Trigonal In2Al5P3Bi4 from first principles

In2Al5P3Bi4 was modelled from In2Al5P3Sb4 (R3m; itself made from AlSb by substitution) by replacing Sb by Bi.

Method
Structure relaxed by r2SCAN in a DFT program. Relaxed separately: PBEsol, the machine-learned potential SevenNet-0 and the hybrid r2SCAN50.

Computing times, on virtual CPUs of a shared AMD EPYC server
Method | k-points | One run
r2SCAN | 6×6×6 | 1.7 min on 1 CPU
PBEsol | 6×6×6 | 94 s on 1 CPU
r2SCAN+D3(BJ) | 6×6×6 | 92 s on 1 CPU
HSE06 | 4×4×4 | 99 s on 4 CPUs
r2SCAN50 | 4×4×4 | 1.8 min on 8 CPUs
SevenNet-0 | n/a | under 1 s on 1 CPU
One run is the wall time to compute the 14-atom cell from scratch, at fixed geometry with those k-points, plus any analysis of its bands, orbitals and charges, which differs between methods. Semilocal runs correct the energies, forces and stresses of HSE06 and r2SCAN50 for a coarse k-mesh, and a single run's time leaves them out.

The formation energy's elemental references include orthorhombic P. r2SCAN50 is a global hybrid on r2SCAN.

Structure
The crystal is trigonal (R3m). Its primitive cell in extended XYZ format, in Å:
14
Lattice="-4.3017 0 0 2.1509 -3.7254 0 2.1509 1.2418 24.8049" pbc="T T T"
Al 0 -2.484 24.608
Al 0 -2.484 14.083
Al 0 0 11.078
Al -2.151 -1.242 7.319
Al 0 -2.484 3.564
P 0 0 24
P 0 -2.484 16.454
P 0 0 13.453
In 0 0 21.444
In 2.151 -1.242 17.211
Bi 2.151 -1.242 20.126
Bi -2.151 -1.242 10.051
Bi 0 -2.484 6.301
Bi 0 0 2.546

Properties
Property | r2SCAN | PBEsol | SevenNet-0 | r2SCAN50
Formation energy (eV/atom) | −0.149 | −0.024 | −0.084 | n/a
Volume per atom (Å³) | 28.39 | 28.11 | 28.95 | 27.28
Bulk modulus (GPa) | n/a | 51 | 44 | n/a
Shear modulus (GPa) | n/a | 22 | 15 | n/a
Debye temperature from elasticity (K) | n/a | 221 | 182 | n/a
Highest TO phonon at Γ (cm⁻¹) | 420 | 409 | 437 | n/a

It has no band gap in r2SCAN. It has none in HSE06 either.

Stability
At 0 K, r2SCAN finds no imaginary vibration at the zone centre.